CuAuMg6Zn4 (Imm2)

This crystal was modelled from AgZn5 (P-62m) by replacing 60% of the Zn by Mg in an ordered pattern, then replacing Ag by Au, then replacing 50% of the Au by Cu in an ordered pattern.

Our DFT code relaxed the cell in r2SCAN, with our DFT code's soft PAW datasets, plane waves to 500 eV, Gaussian smearing of 0.1 eV. A copy was also relaxed with the hybrid HSE06 (our DFT code), PBEsol (our DFT code) and the machine-learned potential SevenNet-0.

Computing times, on virtual CPUs of a shared AMD EPYC server
Method | k-points | One run
r2SCAN (our DFT code) | 7×7×7 | 3.2 min on 1 CPU
PBEsol (our DFT code) | 7×7×7 | 2.1 min on 1 CPU
LAK (VASP) | 7×7×7 | not given
HSEsol (our DFT code) | 7×7×7 | 1.7 min on 12 CPUs
HSE06 (our DFT code) | 7×7×7 | 2 min on 12 CPUs
SevenNet-0 | n/a | under 1 s on 1 CPU
One run is the wall time to compute the 12-atom cell from scratch, at fixed geometry with those k-points, plus any analysis of its bands, orbitals and charges, which differs between methods.

HSE06 tends to make a metal's bands too wide and its moments too large, so a GGA is often nearer to measurement. The density of states is a broadened average over interpolated bands, and can be 20% or more from the value at the Fermi level itself.

Method | Formation energy (eV/atom) | Volume per atom (Å³) | Bulk modulus (GPa) | Density of states within 0.4 eV of E_F (states/eV per atom)
r2SCAN | −0.145 | 17.03 | n/a | 0.24
HSE06 | −0.148 | 17.52 | n/a | 0.22
PBEsol | −0.141 | 16.88 | 52 | 0.26
SevenNet-0 | −0.156 | 17.64 | 52 | n/a

It has no band gap in r2SCAN. It has none in HSEsol or HSE06 either.

At 0 K, r2SCAN finds no imaginary vibration at the zone centre.

The crystal is orthorhombic (Imm2). Its primitive cell in extended XYZ format, in Å:
12
Lattice="2.6051 -4.5122 0 -5.0222 0.1086 -4.5659 5.0222 -0.1086 -4.5659" pbc="T T T"
Mg -2.471 -1.262 -4.566
Mg 2.57 -1.361 -4.566
Mg -0.106 -2.906 -4.566
Mg 4.933 -3.003 -4.566
Mg 1.837 -3.183 -6.881
Mg 1.837 -3.183 -2.251
Zn 1.588 -0.086 -6.891
Zn 1.588 -0.086 -2.241
Zn -0.72 -1.418 -2.241
Zn -0.72 -1.418 -6.891
Cu 0.062 -0.108 0
Au 0.02 -0.034 -4.566